Relaxed structures: Pt5GaAs

In Pt5GaAs, every Pt atom was replaced by Co, Rh or Ag. Each began in the structure of Pt5GaAs, and the atoms and the lattice relaxed within its symmetry.

Pt5GaAs (P4/mmm), relaxed in rVV10 (VASP):
{"group": "P4/mmm", "cell": {"a": 4.031, "c": 7.237}, "sites": [["As", "1b", 0, 0, 0.5], ["Ga", "1c", 0.5, 0.5, 0], ["Pt", "1a", 0, 0, 0], ["Pt", "4i", 0, 0.5, 0.2739]]}

Pt5GaAs (P4/mmm), relaxed in TPSS (VASP):
{"group": "P4/mmm", "cell": {"a": 3.965, "c": 7.051}, "sites": [["As", "1b", 0, 0, 0.5], ["Ga", "1c", 0.5, 0.5, 0], ["Pt", "1a", 0, 0, 0], ["Pt", "4i", 0, 0.5, 0.2755]]}

Pt5GaAs (P4/mmm), relaxed in OFR2 (VASP):
{"group": "P4/mmm", "cell": {"a": 3.934, "c": 7.061}, "sites": [["As", "1b", 0, 0, 0.5], ["Ga", "1c", 0.5, 0.5, 0], ["Pt", "1a", 0, 0, 0], ["Pt", "4i", 0, 0.5, 0.2736]]}

Co5GaAs (P4/mmm), spin-polarized, relaxed in PBEsol (GPAW) (doubtful: it relaxed to a cell whose proportions differ from the given one's by over 8%):
{"group": "P4/mmm", "cell": {"a": 3.75, "c": 5.906}, "sites": [["As", "1b", 0, 0, 0.5], ["Co", "1a", 0, 0, 0], ["Co", "4i", 0, 0.5, 0.2662], ["Ga", "1c", 0.5, 0.5, 0]]}

Co5GaAs (P4/mmm), spin-polarized, relaxed in rVV10 (VASP):
{"group": "P4/mmm", "cell": {"a": 3.832, "c": 5.964}, "sites": [["As", "1b", 0, 0, 0.5], ["Co", "1a", 0, 0, 0], ["Co", "4i", 0, 0.5, 0.2622], ["Ga", "1c", 0.5, 0.5, 0]]}

Rh5GaAs (P4/mmm), relaxed in PBEsol (GPAW):
{"group": "P4/mmm", "cell": {"a": 3.988, "c": 6.388}, "sites": [["As", "1b", 0, 0, 0.5], ["Ga", "1c", 0.5, 0.5, 0], ["Rh", "1a", 0, 0, 0], ["Rh", "4i", 0, 0.5, 0.2754]]}

Rh5GaAs (P4/mmm), relaxed in rVV10 (VASP):
{"group": "P4/mmm", "cell": {"a": 4.075, "c": 6.497}, "sites": [["As", "1b", 0, 0, 0.5], ["Ga", "1c", 0.5, 0.5, 0], ["Rh", "1a", 0, 0, 0], ["Rh", "4i", 0, 0.5, 0.2747]]}

Ag5GaAs (P4/mmm), unstable to distortion according to a learned potential, relaxed in PBEsol (GPAW):
{"group": "P4/mmm", "cell": {"a": 4.27, "c": 6.843}, "sites": [["Ag", "1a", 0, 0, 0], ["Ag", "4i", 0, 0.5, 0.2675], ["As", "1b", 0, 0, 0.5], ["Ga", "1c", 0.5, 0.5, 0]]}

Ag5GaAs (P4/mmm), unstable to distortion according to a learned potential, relaxed in rVV10 (VASP):
{"group": "P4/mmm", "cell": {"a": 4.402, "c": 7.072}, "sites": [["Ag", "1a", 0, 0, 0], ["Ag", "4i", 0, 0.5, 0.2668], ["As", "1b", 0, 0, 0.5], ["Ga", "1c", 0.5, 0.5, 0]]}

Ag5GaAs (P4/mmm), unstable to distortion according to a learned potential, relaxed in TPSS (VASP):
{"group": "P4/mmm", "cell": {"a": 4.317, "c": 6.895}, "sites": [["Ag", "1a", 0, 0, 0], ["Ag", "4i", 0, 0.5, 0.2667], ["As", "1b", 0, 0, 0.5], ["Ga", "1c", 0.5, 0.5, 0]]}

Ag5GaAs (P4/mmm), unstable to distortion according to a learned potential, relaxed in OFR2 (VASP):
{"group": "P4/mmm", "cell": {"a": 4.277, "c": 6.877}, "sites": [["Ag", "1a", 0, 0, 0], ["Ag", "4i", 0, 0.5, 0.2665], ["As", "1b", 0, 0, 0.5], ["Ga", "1c", 0.5, 0.5, 0]]}

Rh5GaAs (P4/mmm), held on the lattice of Pt5GaAs, relaxed in r2SCAN (VASP):
{"group": "P4/mmm", "cell": {"a": 3.954, "c": 7.061}, "sites": [["As", "1b", 0, 0, 0.5], ["Ga", "1c", 0.5, 0.5, 0], ["Rh", "1a", 0, 0, 0], ["Rh", "4i", 0, 0.5, 0.2712]]}

Rh5GaAs (P4/mmm), held on the lattice of Pt5GaAs, relaxed in PBEsol (GPAW):
{"group": "P4/mmm", "cell": {"a": 3.94, "c": 7.021}, "sites": [["As", "1b", 0, 0, 0.5], ["Ga", "1c", 0.5, 0.5, 0], ["Rh", "1a", 0, 0, 0], ["Rh", "4i", 0, 0.5, 0.2712]]}

Rh5GaAs (P4/mmm), held on the lattice of Pt5GaAs, relaxed in rVV10 (VASP):
{"group": "P4/mmm", "cell": {"a": 4.031, "c": 7.237}, "sites": [["As", "1b", 0, 0, 0.5], ["Ga", "1c", 0.5, 0.5, 0], ["Rh", "1a", 0, 0, 0], ["Rh", "4i", 0, 0.5, 0.2677]]}
